Relaxed structures: Ta2WMoS8

In Ta2WMoS8, one S atom in 16 (site 3 of 4) was replaced by O or P. All runs used one cell of 24 atoms, in which the atoms and the lattice relaxed.

Ta2WMoS8 (Imm2), relaxed in r2SCAN+D3(BJ):
{"group": "Imm2", "cell": {"a": 3.245, "b": 24.587, "c": 5.622}, "sites": [["Mo", "2a", 0, 0, 0.3319], ["S", "4d", 0, 0.0622, 0.6675], ["S", "4d", 0, 0.1859, 0.3334], ["S", "4d", 0, 0.3141, 0.3335], ["S", "4d", 0, 0.4377, 0.6655], ["Ta", "4d", 0, 0.25, 0.6668], ["W", "2b", 0, 0.5, 0.3346]]}

Ta2WMoS8 (Imm2), relaxed in rVV10:
{"group": "Imm2", "cell": {"a": 3.29, "b": 24.734, "c": 5.699}, "sites": [["Mo", "2b", 0, 0.5, 0.6681], ["S", "4d", 0, 0.0629, 0.3344], ["S", "4d", 0, 0.1853, 0.6665], ["S", "4d", 0, 0.3147, 0.6666], ["S", "4d", 0, 0.4372, 0.3326], ["Ta", "4d", 0, 0.25, 0.3332], ["W", "2a", 0, 0, 0.6654]]}

Ta2WMoS8 (Imm2), relaxed in HSE06+D3(BJ):
{"group": "Imm2", "cell": {"a": 3.197, "b": 23.711, "c": 5.538}, "sites": [["Mo", "2a", 0, 0, 0.3322], ["S", "4d", 0, 0.0644, 0.6667], ["S", "4d", 0, 0.1834, 0.3333], ["S", "4d", 0, 0.3166, 0.3334], ["S", "4d", 0, 0.4356, 0.6665], ["Ta", "4d", 0, 0.25, 0.6667], ["W", "2b", 0, 0.5, 0.3345]]}

O substituting for S (site 3 of 4) in Ta2WMoS8 (Imm2), 1 in 16, relaxed in r2SCAN+D3(BJ):
24
Lattice="-6.4449 0.0032 -0.0002 -3.2222 0.0004 5.5816 -1.6173 12.3362 -2.7936" pbc="T T T"
Ta -1.687 6.21 -0.973
Ta -4.768 6.21 -0.864
S -8.062 10.809 -0.929
S -4.842 10.808 -0.926
Mo -4.834 0.012 0.937
Mo -1.612 0.008 0.937
S -4.844 4.509 0.925
O -4.896 7.225 0.894
S -8.035 7.771 0.936
S -8.047 4.682 0.957
Ta -3.3 6.234 1.815
S -6.446 1.549 1.867
S -3.22 1.549 1.866
Ta -6.355 6.211 1.883
S -9.676 10.811 1.852
S -6.449 10.811 1.852
W -6.445 0.009 3.715
W -3.222 0.012 3.714
S -6.467 4.591 3.708
S -9.639 4.683 3.715
S -9.651 7.771 3.736
S -6.461 7.839 3.711
S -8.055 1.547 4.646
S -4.833 1.548 4.648

O substituting for S (site 3 of 4) in Ta2WMoS8 (Imm2), 1 in 16, relaxed in rVV10:
24
Lattice="-6.5328 0.0026 -0.0003 -3.2662 0 5.6575 -1.6382 12.3908 -2.8318" pbc="T T T"
Ta -1.695 6.239 -0.978
Ta -4.847 6.242 -0.873
S -8.172 10.838 -0.944
S -4.907 10.835 -0.941
Mo -4.9 0.009 0.948
Mo -1.635 0.005 0.949
S -4.909 4.515 0.938
O -4.949 7.276 0.915
S -8.149 7.827 0.949
S -8.158 4.684 0.971
Ta -3.335 6.26 1.846
S -6.536 1.569 1.89
S -3.264 1.57 1.89
Ta -6.446 6.242 1.897
S -9.808 10.838 1.876
S -6.537 10.838 1.875
W -6.534 0.006 3.763
W -3.267 0.008 3.763
S -6.552 4.609 3.761
S -9.771 4.684 3.765
S -9.785 7.827 3.783
S -6.547 7.884 3.764
S -8.166 1.567 4.707
S -4.9 1.569 4.71

O substituting for S (site 3 of 4) in Ta2WMoS8 (Imm2), 1 in 16, relaxed in HSE06+D3(BJ):
24
Lattice="-6.3586 0.003 -0.0024 -3.1772 0 5.5033 -1.5965 11.8886 -2.7562" pbc="T T T"
Ta -1.67 5.982 -0.963
Ta -4.701 5.985 -0.862
S -7.953 10.368 -0.924
S -4.775 10.366 -0.918
Mo -4.766 0.011 0.921
Mo -1.588 0.009 0.922
S -4.777 4.296 0.912
S -7.94 4.455 0.939
O -4.838 7.004 0.877
S -7.922 7.544 0.918
S -6.358 1.542 1.834
S -3.174 1.544 1.834
Ta -3.26 6.019 1.787
S -9.546 10.365 1.825
S -6.359 10.366 1.826
Ta -6.276 5.985 1.865
W -6.355 0.009 3.662
W -3.176 0.013 3.662
S -6.382 4.356 3.653
S -9.512 4.455 3.661
S -9.52 7.543 3.688
S -6.373 7.618 3.66
S -7.943 1.544 4.582
S -4.766 1.547 4.586

P substituting for S (site 3 of 4) in Ta2WMoS8 (Imm2), 1 in 16, relaxed in r2SCAN+D3(BJ):
24
Lattice="-6.501 -0.0001 -0.0001 -3.2505 0.0023 5.6316 -1.6252 12.275 -2.8109" pbc="T T T"
Mo -6.501 12.27 -1.862
Mo -3.25 12.268 -1.862
Ta -1.626 6.131 -0.937
Ta -4.876 6.153 -0.891
S -8.126 10.74 -0.925
S -4.876 10.74 -0.921
S -4.876 4.524 0.94
S -8.126 4.571 0.942
S -8.126 7.707 0.937
P -4.876 7.769 0.939
W -8.126 12.27 0.938
W -4.876 12.274 0.938
S -6.502 1.525 1.886
S -3.249 1.526 1.884
Ta -6.461 6.156 1.852
Ta -3.291 6.156 1.851
S -9.755 10.745 1.879
S -6.498 10.744 1.878
S -9.75 4.574 3.753
S -6.503 4.574 3.753
S -9.752 7.706 3.754
S -6.501 7.706 3.754
S -8.125 1.524 4.689
S -4.877 1.524 4.69

P substituting for S (site 3 of 4) in Ta2WMoS8 (Imm2), 1 in 16, relaxed in rVV10:
24
Lattice="-6.5891 -0.0001 0 -3.2945 0.0034 5.7073 -1.6471 12.357 -2.8463" pbc="T T T"
Mo -6.589 12.355 -1.884
Mo -3.294 12.353 -1.884
Ta -1.648 6.169 -0.95
Ta -4.942 6.191 -0.912
S -8.235 10.801 -0.934
S -4.942 10.802 -0.93
S -8.237 7.771 0.948
S -4.942 4.545 0.953
S -8.236 4.584 0.953
P -4.942 7.824 0.95
W -8.236 12.355 0.954
S -6.59 1.552 1.911
S -3.293 1.553 1.91
Ta -6.556 6.196 1.883
Ta -3.328 6.195 1.882
S -9.887 10.807 1.907
S -6.585 10.806 1.907
W -3.294 0.004 3.8
S -9.883 4.586 3.805
S -6.59 4.586 3.805
S -9.885 7.772 3.806
S -6.588 7.772 3.806
S -8.235 1.552 4.753
S -4.943 1.552 4.754

P substituting for S (site 3 of 4) in Ta2WMoS8 (Imm2), 1 in 16, relaxed in HSE06+D3(BJ):
24
Lattice="-6.3926 0.0004 0 -3.1962 0.0151 5.5527 -1.5988 11.8289 -2.7438" pbc="T T T"
Mo -6.393 11.823 -1.796
Mo -3.197 11.819 -1.797
Ta -4.794 5.918 -0.891
Ta -1.599 5.914 -0.88
S -7.991 10.299 -0.873
S -4.796 10.299 -0.864
S -7.991 4.327 0.924
S -4.795 4.31 0.942
S -7.991 7.53 0.918
P -4.795 7.561 0.973
W -7.992 11.829 0.965
W -4.795 11.836 0.967
Ta -3.222 5.95 1.794
Ta -6.366 5.951 1.794
S -6.395 1.521 1.864
S -3.194 1.523 1.863
S -9.594 10.308 1.901
S -6.389 10.307 1.9
S -9.592 4.373 3.689
S -6.389 4.372 3.689
S -9.585 7.486 3.706
S -6.396 7.487 3.707
S -7.989 1.532 4.638
S -4.797 1.531 4.639
